Relaxed structures: Al2Cu

The amount of Ti in Al2Cu was varied, by putting it in place of one Cu atom in cells of 24 and 12 atoms. In each cell the atoms and the lattice relaxed.

Al2Cu (I4/mcm), relaxed in TM (VASP):
{"group": "I4/mcm", "cell": {"a": 5.977, "c": 4.785}, "sites": [["Al", "8h", 0.1588, 0.3412, 0.5], ["Cu", "4a", 0, 0, 0.25]]}

Ti substituting for Cu in Al2Cu (I4/mcm), 12.5% Ti, relaxed in r2SCAN (our DFT code):
{"group": "I422", "cell": {"a": 8.574, "c": 9.707}, "sites": [["Al", "16k", 0.0829, 0.2506, 0.8717], ["Al", "16k", 0.0992, 0.2579, 0.3725], ["Cu", "2a", 0, 0, 0], ["Cu", "4c", 0, 0.5, 0], ["Cu", "4d", 0, 0.5, 0.25], ["Cu", "4e", 0, 0, 0.2493], ["Ti", "2b", 0, 0, 0.5]]}

Ti substituting for Cu in Al2Cu (I4/mcm), 12.5% Ti, relaxed in PBEsol (GPAW):
{"group": "I422", "cell": {"a": 8.587, "c": 9.748}, "sites": [["Al", "16k", 0.0847, 0.251, 0.8722], ["Al", "16k", 0.0978, 0.257, 0.3724], ["Cu", "2a", 0, 0, 0], ["Cu", "4c", 0, 0.5, 0], ["Cu", "4d", 0, 0.5, 0.25], ["Cu", "4e", 0, 0, 0.2487], ["Ti", "2b", 0, 0, 0.5]]}

Ti substituting for Cu in Al2Cu (I4/mcm), 12.5% Ti, relaxed in LDA (our DFT code):
{"group": "I422", "cell": {"a": 8.486, "c": 9.636}, "sites": [["Al", "16k", 0.0839, 0.2509, 0.872], ["Al", "16k", 0.0977, 0.2572, 0.3725], ["Cu", "2a", 0, 0, 0], ["Cu", "4c", 0, 0.5, 0], ["Cu", "4d", 0, 0.5, 0.25], ["Cu", "4e", 0, 0, 0.2487], ["Ti", "2b", 0, 0, 0.5]]}

Ti substituting for Cu in Al2Cu (I4/mcm), 12.5% Ti, relaxed in TM (VASP):
{"group": "I422", "cell": {"a": 8.539, "c": 9.672}, "sites": [["Al", "16k", 0.0846, 0.251, 0.8723], ["Al", "16k", 0.0986, 0.2575, 0.3719], ["Cu", "2a", 0, 0, 0], ["Cu", "4c", 0, 0.5, 0], ["Cu", "4d", 0, 0.5, 0.25], ["Cu", "4e", 0, 0, 0.2479], ["Ti", "2b", 0, 0, 0.5]]}

Ti substituting for Cu in Al2Cu (I4/mcm), 12.5% Ti, relaxed in HSE06 (our DFT code):
{"group": "I422", "cell": {"a": 8.628, "c": 9.803}, "sites": [["Al", "16k", 0.0833, 0.2513, 0.8714], ["Al", "16k", 0.0992, 0.2567, 0.3723], ["Cu", "2a", 0, 0, 0], ["Cu", "4c", 0, 0.5, 0], ["Cu", "4d", 0, 0.5, 0.25], ["Cu", "4e", 0, 0, 0.2488], ["Ti", "2b", 0, 0, 0.5]]}

Ti substituting for Cu in Al2Cu (I4/mcm), 25% Ti, relaxed in r2SCAN (our DFT code):
{"group": "P422", "cell": {"a": 6.063, "c": 5.008}, "sites": [["Al", "8p", 0.1647, 0.3497, 0.269], ["Cu", "1b", 0, 0, 0.5], ["Cu", "1c", 0.5, 0.5, 0], ["Cu", "1d", 0.5, 0.5, 0.5], ["Ti", "1a", 0, 0, 0]]}

Ti substituting for Cu in Al2Cu (I4/mcm), 25% Ti, relaxed in PBEsol (GPAW):
{"group": "P422", "cell": {"a": 6.067, "c": 5.023}, "sites": [["Al", "8p", 0.1644, 0.3486, 0.2669], ["Cu", "1b", 0, 0, 0.5], ["Cu", "1c", 0.5, 0.5, 0], ["Cu", "1d", 0.5, 0.5, 0.5], ["Ti", "1a", 0, 0, 0]]}

Ti substituting for Cu in Al2Cu (I4/mcm), 25% Ti, relaxed in LDA (our DFT code):
{"group": "P422", "cell": {"a": 5.995, "c": 4.971}, "sites": [["Al", "8p", 0.1649, 0.3482, 0.2672], ["Cu", "1b", 0, 0, 0.5], ["Cu", "1c", 0.5, 0.5, 0], ["Cu", "1d", 0.5, 0.5, 0.5], ["Ti", "1a", 0, 0, 0]]}

Ti substituting for Cu in Al2Cu (I4/mcm), 25% Ti, relaxed in TM (VASP):
{"group": "P422", "cell": {"a": 6.034, "c": 4.99}, "sites": [["Al", "8p", 0.1643, 0.3499, 0.2678], ["Cu", "1b", 0, 0, 0.5], ["Cu", "1c", 0.5, 0.5, 0], ["Cu", "1d", 0.5, 0.5, 0.5], ["Ti", "1a", 0, 0, 0]]}

Ti substituting for Cu in Al2Cu (I4/mcm), 25% Ti, relaxed in HSE06 (our DFT code):
{"group": "P422", "cell": {"a": 6.096, "c": 5.05}, "sites": [["Al", "8p", 0.1632, 0.3486, 0.2712], ["Cu", "1b", 0, 0, 0.5], ["Cu", "1c", 0.5, 0.5, 0], ["Cu", "1d", 0.5, 0.5, 0.5], ["Ti", "1a", 0, 0, 0]]}
